Relaxed structures: Cd2Hg2S3Te

In Cd2Hg2S3Te, one Hg atom in 8 (next to 3 S and 1 Te) was replaced by Cu or Ga. All runs used one cell of 32 atoms, in which the atoms and the lattice relaxed.

Cd2Hg2S3Te (Pm), relaxed in r2SCAN (VASP):
{"group": "Pm", "cell": {"a": 7.023, "b": 4.289, "c": 7.445, "beta": 90.28}, "sites": [["Cd", "1a", 0.5177, 0, 0.8071], ["Cd", "1b", 0.0073, 0.5, 0.6688], ["Hg", "1a", 0.9711, 0, 0.167], ["Hg", "1b", 0.5095, 0.5, 0.3569], ["S", "1a", 0.8806, 0, 0.8233], ["S", "1b", 0.3751, 0.5, 0.6746], ["S", "1b", 0.8754, 0.5, 0.3438], ["Te", "1a", 0.3714, 0, 0.1586]]}

Cd2Hg2S3Te (Pm), relaxed in PBEsol (VASP):
{"group": "Pm", "cell": {"a": 6.971, "b": 4.239, "c": 7.39, "beta": 90.31}, "sites": [["Cd", "1a", 0.5184, 0, 0.8076], ["Cd", "1b", 0.0072, 0.5, 0.6684], ["Hg", "1a", 0.9699, 0, 0.1663], ["Hg", "1b", 0.5105, 0.5, 0.3581], ["S", "1a", 0.8809, 0, 0.8239], ["S", "1b", 0.3749, 0.5, 0.6743], ["S", "1b", 0.8754, 0.5, 0.3436], ["Te", "1a", 0.3708, 0, 0.1579]]}

Cd2Hg2S3Te (Pm), relaxed in GAM (VASP):
{"group": "Pm", "cell": {"a": 7.204, "b": 4.382, "c": 7.678, "beta": 90.3}, "sites": [["Cd", "1a", 0.5177, 0, 0.8058], ["Cd", "1b", 0.0054, 0.5, 0.6689], ["Hg", "1a", 0.9748, 0, 0.1686], ["Hg", "1b", 0.5087, 0.5, 0.3576], ["S", "1a", 0.879, 0, 0.8231], ["S", "1b", 0.3747, 0.5, 0.673], ["S", "1b", 0.8747, 0.5, 0.346], ["Te", "1a", 0.3732, 0, 0.157]]}

Cu substituting for Hg (next to 3 S and 1 Te) in Cd2Hg2S3Te (Pm), 1 in 8, relaxed in r2SCAN (VASP):
32
Lattice="-7.0242 0 -7.3832 7.0431 0 -7.4004 7.0337 -8.3832 -0.0086" pbc="T T T"
Te 2.623 -4.235 -13.597
Cu -0.274 0 -13.55
S 6.262 -6.477 -12.351
Hg 3.619 -2.002 -12.232
Hg 3.766 -6.325 -12.113
Cd 7.113 -6.312 -9.906
S 9.689 -6.308 -9.855
Cd 0.08 -2.071 -9.898
S 2.635 -6.294 -9.831
S 2.655 -2.075 -9.847
Cd 3.645 -4.184 -8.824
Cd 3.723 0 -8.805
S -0.842 -4.168 -8.697
S 6.192 -4.216 -8.705
Cd -3.421 0 -8.715
S -0.878 0 -8.681
Te 2.614 -4.148 -6.205
Hg 6.822 -4.121 -6.153
Te -4.715 0 -6.231
Hg -0.203 0 -6.17
Te 2.592 0 -6.227
Hg -0.212 -4.262 -6.144
S 6.253 -1.906 -4.959
Hg 3.609 -6.382 -4.84
S 6.152 -6.275 -4.828
S -0.882 -2.108 -4.82
Hg 3.757 -2.058 -4.721
Cd 7.068 -6.341 -2.395
S 2.625 -2.089 -2.439
Cd 0.034 -2.043 -2.386
Cd 3.636 -4.199 -1.432
S -0.808 0 -1.083

Cu substituting for Hg (next to 3 S and 1 Te) in Cd2Hg2S3Te (Pm), 1 in 8, relaxed in PBEsol (VASP):
32
Lattice="-6.9624 0 -7.313 6.983 0 -7.3318 6.9727 -8.3054 -0.0094" pbc="T T T"
Te 2.6 -4.2 -13.471
Cu -0.275 0 -13.429
S 6.218 -6.421 -12.241
Hg 3.585 -1.984 -12.113
Hg 3.741 -6.266 -11.997
Cd 7.049 -6.252 -9.816
S 9.604 -6.249 -9.763
Cd 0.076 -2.053 -9.807
S 2.631 -2.056 -9.754
S 2.612 -6.238 -9.739
Cd 3.616 -4.147 -8.739
Cd 3.697 0 -8.726
S 6.141 -4.175 -8.621
S -0.832 -4.13 -8.612
Cd -3.385 0 -8.629
S -0.865 0 -8.596
Te -4.684 0 -6.177
Te 2.574 0 -6.175
Hg -0.213 -4.219 -6.086
Te 2.589 -4.106 -6.149
Hg 6.76 -4.086 -6.096
Hg -0.198 0 -6.11
S 6.207 -1.885 -4.918
Hg 3.575 -6.322 -4.79
S 6.098 -6.218 -4.787
S -0.875 -2.087 -4.778
Hg 3.731 -2.039 -4.674
Cd 7.006 -6.282 -2.376
S 2.602 -2.068 -2.417
Cd 0.033 -2.023 -2.366
Cd 3.606 -4.158 -1.417
S -0.796 0 -1.064

Ga substituting for Hg (next to 3 S and 1 Te) in Cd2Hg2S3Te (Pm), 1 in 8, relaxed in r2SCAN (VASP) (doubtful: two programs disagree under PBEsol):
32
Lattice="-6.9817 0 -7.3667 6.9993 0 -7.3829 6.9905 -8.6495 -0.0081" pbc="T T T"
Te 2.643 -4.339 -13.553
Ga -0.151 0 -13.478
S 6.252 -6.699 -12.384
Hg 3.656 -6.544 -12.206
Hg 3.511 -2.178 -12.089
Cd 7.059 -6.56 -9.88
Cd 0.068 -2.09 -9.871
S 2.665 -6.484 -9.812
S 9.638 -6.519 -9.713
S 2.647 -2.131 -9.705
S 6.184 -4.377 -8.796
S -0.806 -4.273 -8.788
Cd 3.636 -4.337 -8.808
Cd -3.426 0 -8.81
S -0.881 0 -8.686
Cd 3.663 0 -8.688
Hg 6.773 -4.443 -6.204
Te 2.634 -4.311 -6.178
Hg -0.218 -4.207 -6.195
Te -4.505 0 -6.171
Te 2.479 0 -6.17
Hg -0.375 0 -6.118
S 6.243 -1.951 -5.009
S 6.075 -6.518 -4.774
S -0.915 -2.132 -4.766
Hg 3.647 -2.105 -4.831
Hg 3.502 -6.471 -4.714
Cd 7.075 -6.482 -2.402
Cd 0.085 -2.167 -2.394
S 2.657 -2.165 -2.437
Cd 3.627 -4.312 -1.433
S -0.749 0 -1.028

Ga substituting for Hg (next to 3 S and 1 Te) in Cd2Hg2S3Te (Pm), 1 in 8, relaxed in PBEsol (VASP) (doubtful: two programs disagree under PBEsol):
32
Lattice="-6.9001 0 -7.3053 6.9321 0 -7.3351 6.9161 -8.5714 -0.0149" pbc="T T T"
Te 2.631 -4.301 -13.462
Ga -0.151 0 -13.383
S 6.185 -6.606 -12.294
Hg 3.609 -6.485 -12.092
Hg 3.487 -2.155 -12.001
Cd 6.989 -6.494 -9.809
Cd 0.073 -2.078 -9.794
S 9.545 -6.457 -9.656
S 2.644 -6.424 -9.732
S 2.629 -2.115 -9.641
Cd 3.607 -4.294 -8.744
S 6.134 -4.332 -8.714
S -0.782 -4.239 -8.699
Cd -3.377 0 -8.734
S -0.853 0 -8.616
Cd 3.635 0 -8.646
Hg 6.708 -4.363 -6.152
Te 2.615 -4.27 -6.141
Hg -0.208 -4.208 -6.137
Te -4.443 0 -6.126
Hg -0.342 0 -6.072
Te 2.474 0 -6.144
S 6.169 -1.965 -4.974
S 6.025 -6.446 -4.77
S -0.892 -2.125 -4.755
Hg 3.593 -2.087 -4.772
Hg 3.471 -6.417 -4.681
Cd 6.993 -6.421 -2.405
Cd 0.077 -2.15 -2.39
S 2.628 -2.147 -2.412
Cd 3.591 -4.277 -1.423
S -0.739 0 -1.054

Ga substituting for Hg (next to 3 S and 1 Te) in Cd2Hg2S3Te (Pm), 1 in 8, relaxed in GAM (VASP):
32
Lattice="-7.1589 0 -7.5887 7.1912 0 -7.6188 7.1751 -8.8524 -0.0151" pbc="T T T"
Te 2.774 -4.423 -13.984
Ga -0.174 0 -13.882
S 6.413 -6.903 -12.76
Hg 3.721 -6.692 -12.576
Hg 3.616 -2.19 -12.467
Cd 7.242 -6.736 -10.192
Cd 0.067 -2.116 -10.177
S 2.733 -6.64 -10.112
S 9.897 -6.672 -10.047
S 2.722 -2.181 -10.032
S 6.34 -4.497 -9.097
S -0.835 -4.356 -9.082
Cd 3.737 -4.437 -9.101
Cd -3.508 0 -9.071
Cd 3.748 0 -8.969
S -0.909 0 -8.934
Hg 7.034 -4.566 -6.429
Te 2.758 -4.429 -6.38
Hg -0.141 -4.287 -6.414
Te -4.651 0 -6.374
Te 2.576 0 -6.376
Hg -0.311 0 -6.267
S 6.397 -1.95 -5.156
Hg 3.705 -2.16 -4.972
Hg 3.6 -6.662 -4.863
S 6.243 -6.676 -4.911
S -0.932 -2.176 -4.896
Cd 7.256 -6.609 -2.486
Cd 0.081 -2.244 -2.471
S 2.717 -2.212 -2.508
Cd 3.721 -4.415 -1.498
S -0.79 0 -1.019
